Relaxed structures: CuGaCl2I2

One point defect at a time was put into CuGaCl2I2: Cu vacancy; Ga vacancy; I vacancy (site 2 of 2). The perfect cell has 36 atoms. Its lattice was held, and the atoms relaxed.

CuGaCl2I2 (P1), relaxed in r2SCAN:
36
Lattice="-3.7465 8.8764 -5.3242 3.0332 9.3391 5.3918 5.4478 -0.6201 -10.6675" pbc="T T T"
Cl 3.894 6.816 -12.021
Cl 3.656 12.888 -11.998
I 0.793 6.975 -9.357
Cl 3.694 4.291 -9.314
Cl 3.456 10.363 -9.292
Ga 2.391 5.521 -7.994
Ga 2.153 11.593 -7.971
Cl 1.289 4.09 -6.698
Cl 7.165 10.083 -6.651
Cl 1.051 10.162 -6.675
I 4.077 1.035 -6.625
I 3.84 7.106 -6.602
I 3.602 13.178 -6.58
Cu 2.626 2.73 -5.332
Cu 2.388 8.802 -5.309
Cu -3.726 8.881 -5.334
Cu 2.15 14.874 -5.287
Cl 1.089 1.566 -3.992
I 4.302 4.17 -4.01
Cl 0.851 7.637 -3.969
I 4.064 10.242 -3.988
I -2.049 10.321 -4.012
Cl 6.965 7.559 -3.945
Cl 0.614 13.709 -3.947
Ga -0.214 2.795 -2.671
Ga 5.662 8.788 -2.624
Ga -0.452 8.867 -2.649
Ga -0.689 14.939 -2.626
I 1.235 4.38 -1.28
Cl 4.56 7.357 -1.329
I 0.997 10.452 -1.257
I 0.759 16.524 -1.235
Cu -0.217 6.076 0.013
Cu -0.455 12.148 0.036
I 1.459 7.516 1.335
I 1.222 13.588 1.357

A neutral Cu vacancy in CuGaCl2I2 (P1), 36-atom cell, spin-polarized, relaxed in r2SCAN:
35
Lattice="-3.7465 8.8764 -5.3242 3.0332 9.3391 5.3918 5.4478 -0.6201 -10.6675" pbc="T T T"
Cl 3.938 6.887 -11.963
Cl 3.73 12.878 -11.977
I 0.823 7.101 -9.485
Cl 3.629 4.326 -9.376
Cl 3.581 10.354 -9.168
Ga 2.243 5.508 -8.052
Ga 2.174 11.64 -7.978
Cl 1.066 4.147 -6.886
I 3.957 1.043 -6.699
I 3.782 7.017 -6.626
Cl 1.074 10.206 -6.639
I 3.64 13.181 -6.513
Cl 7.146 10.228 -6.431
Cu 2.362 8.744 -5.375
Cu -3.738 8.868 -5.319
Cu 2.172 14.942 -5.332
I 4.331 4.015 -4.086
I 4.053 10.145 -4.052
Cl 6.951 7.468 -4.042
Cl 0.833 7.631 -3.954
I -2.031 10.332 -4.008
Cl 0.658 13.754 -3.951
Cl 0.979 1.489 -3.878
Ga 5.715 8.739 -2.668
Ga -0.188 2.766 -2.613
Ga -0.422 8.909 -2.629
Ga -0.643 14.949 -2.599
Cl 4.545 7.272 -1.448
I 1.281 4.427 -1.289
I 1.06 10.486 -1.26
I 0.808 16.542 -1.215
Cu -0.202 6.045 0.045
Cu -0.397 12.129 0.108
I 1.461 7.515 1.391
I 1.209 13.604 1.466

A neutral Cu vacancy in CuGaCl2I2 (P1), 36-atom cell, spin-polarized, relaxed in PBEsol:
35
Lattice="-3.7031 8.7855 -5.2511 2.9983 9.2491 5.327 5.3809 -0.6194 -10.5277" pbc="T T T"
Cl 3.88 6.777 -11.808
Cl 3.668 12.718 -11.817
I 0.805 7.047 -9.369
Cl 3.593 4.263 -9.269
Cl 3.558 10.229 -9.075
Ga 2.222 5.459 -7.935
Ga 2.161 11.517 -7.874
Cl 1.063 4.093 -6.753
I 3.906 1.04 -6.534
I 3.768 6.959 -6.514
Cl 1.063 10.069 -6.549
I 3.621 13.041 -6.399
Cl 7.03 10.095 -6.342
Cu 2.348 8.664 -5.278
Cu 2.149 14.788 -5.251
Cu -3.698 8.789 -5.247
I 4.26 3.976 -4.049
Cl 6.885 7.394 -3.986
I 3.992 10.089 -3.968
Cl 0.948 1.455 -3.878
Cl 0.828 7.547 -3.939
I -2.041 10.257 -3.949
Cl 0.67 13.605 -3.912
Ga -0.203 2.729 -2.594
Ga 5.65 8.663 -2.608
Ga -0.416 8.826 -2.598
Ga -0.636 14.807 -2.566
Cl 4.484 7.165 -1.418
I 1.272 4.365 -1.253
I 1.068 10.379 -1.21
I 0.808 16.393 -1.173
Cu -0.208 5.987 0.035
Cu -0.397 12.025 0.094
I 1.422 7.461 1.359
I 1.171 13.502 1.44

A neutral Ga vacancy in CuGaCl2I2 (P1), 36-atom cell, spin-polarized, relaxed in r2SCAN:
35
Lattice="-3.7465 8.8764 -5.3242 3.0332 9.3391 5.3918 5.4478 -0.6201 -10.6675" pbc="T T T"
Cl 3.771 6.713 -12.21
Cl 3.325 12.363 -12.175
I 0.568 9.912 -11.873
Cu 4.582 11.638 -10.622
Cl 3.905 4.55 -9.289
I 0.725 6.89 -9.017
Cl 3.727 10.332 -8.931
Ga 2.602 5.592 -7.822
Ga 2.362 11.623 -7.709
Cl 7.007 10.47 -6.687
Cl 1.625 4.067 -6.553
I 4.078 7.156 -6.461
Cl 1.267 10.176 -6.463
I 3.918 13.228 -6.433
Cu 8.165 8.645 -5.767
Cu 2.919 2.659 -5.134
Cu 2.58 8.753 -5.115
Cu 2.316 14.433 -4.793
I -2.133 10.012 -4.52
Cl 0.612 13.27 -4.274
Cl 0.865 7.499 -4.084
Cl 1.142 1.736 -3.874
Cl 6.935 7.635 -3.928
I 4.517 4.153 -3.78
I 4.056 10.244 -3.648
Ga -0.623 8.697 -2.954
Ga -0.243 3.072 -2.736
Ga 5.776 8.789 -2.418
I -0.758 16.273 -2.042
I 0.668 10.321 -1.436
I 1.196 4.615 -1.3
Cl 4.817 7.333 -1.09
Cu -0.127 6.519 0.045
I 1.493 8.223 0.951
I 1.189 13.592 0.996

A neutral Ga vacancy in CuGaCl2I2 (P1), 36-atom cell, spin-polarized, relaxed in PBEsol:
35
Lattice="-3.7031 8.7855 -5.2511 2.9983 9.2491 5.327 5.3809 -0.6194 -10.5277" pbc="T T T"
Cl 3.696 6.594 -12.067
Cl 3.221 12.327 -11.789
I 0.614 9.905 -11.74
Cu 4.614 11.41 -10.465
Cl 3.942 4.51 -9.149
I 0.778 6.863 -8.989
Cl 3.657 10.152 -8.798
Ga 2.589 5.561 -7.726
Ga 2.337 11.501 -7.605
Cl 6.927 10.3 -6.59
Cl 1.588 4.028 -6.473
I 4.047 7.098 -6.315
Cl 1.218 10.08 -6.327
I 3.911 13.092 -6.347
Cu 7.95 8.432 -5.715
Cu 2.884 2.681 -5.078
Cu 2.542 8.7 -5.049
Cu 2.299 14.378 -4.826
I -2.132 9.798 -4.583
Cl 0.622 13.23 -4.194
Cl 0.949 7.398 -3.964
Cl 6.82 7.535 -3.869
Cl 1.22 1.675 -3.804
I 4.429 4.151 -3.694
I 3.969 10.193 -3.576
Ga -0.634 8.573 -2.949
Ga -0.182 3.008 -2.673
Ga 5.717 8.768 -2.362
I 0.602 10.277 -1.427
I 1.24 4.542 -1.206
Cl 4.786 7.306 -0.999
Cu -0.127 6.44 -0.021
I 1.413 8.226 0.851
I 1.208 13.4 0.995
I 2.717 7.182 3.184

A neutral I vacancy (site 2 of 2) in CuGaCl2I2 (P1), 36-atom cell, spin-polarized, relaxed in r2SCAN:
35
Lattice="-3.7465 8.8764 -5.3242 3.0332 9.3391 5.3918 5.4478 -0.6201 -10.6675" pbc="T T T"
Cl 3.459 6.755 -12.423
Cl 3.675 12.634 -12.05
Cu 4.461 5.194 -11.209
I 0.848 7.013 -9.253
Cl 3.804 4.375 -9.226
Cl 3.488 10.348 -9.198
Ga 2.49 5.628 -7.899
Ga 2.267 11.636 -7.875
Cl 7.15 10.25 -6.653
I 4.185 1.112 -6.577
Cl 1.446 4.185 -6.579
I 4.013 7.198 -6.57
Cl 1.161 10.236 -6.555
I 3.79 13.214 -6.549
Cu 2.781 2.794 -5.234
Cu 2.484 8.792 -5.24
Cu 2.279 14.787 -5.164
Cl 0.796 7.586 -4.088
I -1.985 10.393 -4.14
Cl 1.223 1.647 -3.886
I 4.388 4.246 -3.851
Cl 6.95 7.699 -3.924
Cl 0.757 13.589 -3.938
I 3.963 10.276 -3.742
Ga -0.555 8.778 -2.783
Ga -0.876 14.803 -2.841
Ga -0.205 2.886 -2.727
Ga 5.698 8.863 -2.501
I 0.517 16.561 -1.404
I 1.105 4.606 -1.3
Cl 4.702 7.388 -1.166
I 0.839 9.919 -0.967
Cu 0.006 0.081 -0.056
Cu -0.431 11.982 -0.048
I 1.276 13.527 1.119

A neutral I vacancy (site 2 of 2) in CuGaCl2I2 (P1), 36-atom cell, spin-polarized, relaxed in PBEsol:
35
Lattice="-3.7031 8.7855 -5.2511 2.9983 9.2491 5.327 5.3809 -0.6194 -10.5277" pbc="T T T"
Cl 3.417 6.709 -12.186
Cl 3.598 12.46 -11.894
Cu 4.424 5.133 -11.052
Cl 3.776 4.311 -9.101
I 0.821 6.958 -9.149
Cl 3.48 10.213 -9.073
Ga 2.439 5.558 -7.786
Ga 2.245 11.514 -7.765
Cl 7.044 10.111 -6.56
I 4.149 1.091 -6.463
Cl 1.39 4.088 -6.494
Cl 1.125 10.11 -6.454
I 3.94 7.109 -6.416
I 3.77 13.088 -6.445
Cu 2.733 2.763 -5.166
Cu 2.424 8.715 -5.144
Cu 2.252 14.651 -5.114
I -1.989 10.312 -4.095
Cl 0.799 7.5 -4.015
Cl 1.217 1.609 -3.851
Cl 6.886 7.604 -3.901
Cl 0.765 13.441 -3.925
I 4.332 4.211 -3.822
I 3.917 10.2 -3.717
Ga -0.875 14.653 -2.812
Ga -0.211 2.856 -2.695
Ga -0.544 8.722 -2.727
Ga 5.635 8.773 -2.478
I 1.113 4.551 -1.258
I 0.543 16.381 -1.345
Cl 4.631 7.278 -1.166
I 0.879 9.914 -0.978
Cu 0.009 0.084 -0.077
Cu -0.438 11.89 -0.014
I 1.246 13.442 1.108
